Trigonal SrZn2PAs from first principles

The starting structure is that of SrZn2P2 (P-3m1), with half of the P replaced by As in one ordered arrangement.

Structure relaxed by PBEsol in the program VASP. Also run on that structure: the hybrid HSE06@PBE (GPAW) and r2SCAN (VASP). Relaxed separately: the machine-learned potential MACE-MPA-0.

Computing times, on virtual CPUs of a shared Intel Xeon server
Method | k-points | One run
PBEsol (VASP) | 10×10×5 | not given
r2SCAN (VASP) | 10×10×5 | not given
HSE06@PBE (GPAW) | 5×5×3 | 2.3 min on 2 CPUs
MACE-MPA-0 | n/a | under 1 s on 1 CPU
One run is the wall time to compute the 5-atom cell from scratch, at fixed geometry with those k-points, plus any analysis of its bands, orbitals and charges, which differs between methods.

The formation energy's elemental references include orthorhombic P.

The crystal is trigonal (P3m1). Its primitive cell in fractional coordinates:
a, b, c = 4.119, 4.119, 7.113 Å; α, β, γ = 90°, 90°, 120°
P 0 0 0.7255
Zn 0 0 0.3764
Zn 0.6667 0.3333 0.634
As 0.6667 0.3333 0.2698
Sr 0.3333 0.6667 0.9943

Property | Method and value
Band gap (eV) | PBEsol gives 0.53, HSE06@PBE gives 1.34, r2SCAN gives 0.96
Formation energy (eV/atom) | PBEsol gives −0.671, MACE-MPA-0 gives −0.679
Volume per atom (Å³) | PBEsol gives 20.90, MACE-MPA-0 gives 21.99
Bulk modulus (GPa) | MACE-MPA-0 gives 62
Harmonic-mean electron mass (m_e) | PBEsol gives 0.160
Harmonic-mean hole mass (m_e) | PBEsol gives 0.17
Highest TO phonon at Γ (cm⁻¹) | MACE-MPA-0 gives 254

In PBEsol the gap is nearly direct; the valence edge is mainly As p and P p; the conduction edge is mainly Zn s.

At 0 K, local-orbital PBEsol in the program CP2K finds no imaginary vibration at the zone centre.